Crystal record: Hg2Zn3S5 (Imm2)

The starting structure is that of ZnS (F-43m), with 2/5 of the Zn replaced by Hg in one ordered arrangement.

How was it computed?
HSE06: hybrid DFT (our DFT code), gave the structure
r2SCAN: meta-GGA DFT (our DFT code), relaxed for itself
r2SCAN+SOC: meta-GGA DFT (our DFT code), at the HSE06 geometry

Computing times, on virtual CPUs of a shared Intel Xeon server
Method | k-points | One run
HSE06 (our DFT code) | 7×7×7 | 2.3 min on 12 CPUs
r2SCAN (our DFT code) | 7×7×7 | 3.6 min on 2 CPUs
r2SCAN+SOC (our DFT code) | 7×7×7 | 6.5 min on 2 CPUs
One run is the wall time to compute the 10-atom cell from scratch, at fixed geometry with those k-points, plus any analysis of its bands, orbitals and charges, which differs between methods.

The formation energy's elemental references include the S8 molecule.

Where are the atoms?
data_Hg2Zn3S5
_symmetry_space_group_name_H-M 'Imm2'
_symmetry_Int_Tables_number 44
_cell_length_a 3.952
_cell_length_b 19.959
_cell_length_c 5.617
_cell_angle_alpha 90
_cell_angle_beta 90
_cell_angle_gamma 90
loop_
_atom_site_label
_atom_site_fract_x
_atom_site_fract_y
_atom_site_fract_z
S1 0 0.0917 0.2659
S2 0 0.5 0.2622
S3 0 0.3073 0.2209
Zn1 0 0.4068 0.0003
Zn2 0 0 0.0002
Hg1 0 0.1956 0.0067

Zn has 4 S at 2.34 to 2.39 Å; Hg has 4 S at 2.53 to 2.55 Å.

What is known of its stability?
At 0 K, PBEsol in our DFT code finds no imaginary vibration at the zone centre.

What does the calculation predict?
Property | HSE06 | r2SCAN | r2SCAN+SOC
Band gap (eV) | 1.62 | 1.03 | 1.00
Formation energy (eV/atom) | −0.666 | −0.671 | n/a
Volume per atom (Å³) | 22.15 | 21.88 | n/a
Harmonic-mean electron mass (m_e) | n/a | 0.135 | 0.131
Harmonic-mean hole mass (m_e) | n/a | 0.72 | 0.68

In HSE06 the gap is nearly direct. Local-orbital LDA in the program CP2K disagrees on the band gap, giving 0.40 eV.